Relaxed structures: GaAlN2

In GaAlN2, one Al atom in 8 was replaced by Mg or Eu. All runs used one cell of 32 atoms, in which the atoms and the lattice relaxed.

Mg substituting for Al in GaAlN2 (P-4m2), 1 in 8, spin-polarized, relaxed in PBE (VASP):
{"group": "I-42m", "cell": {"a": 9.007, "c": 8.959}, "sites": [["Al", "2b", 0, 0, 0.5], ["Al", "4c", 0, 0.5, 0], ["Al", "8i", 0.2485, 0.2485, 0.499], ["Ga", "16j", 0.0007, 0.2506, 0.7497], ["Mg", "2a", 0, 0, 0], ["N", "8i", 0.1235, 0.1235, 0.3803], ["N", "8i", 0.1341, 0.1341, 0.8722], ["N", "16j", 0.1239, 0.3747, 0.118]]}
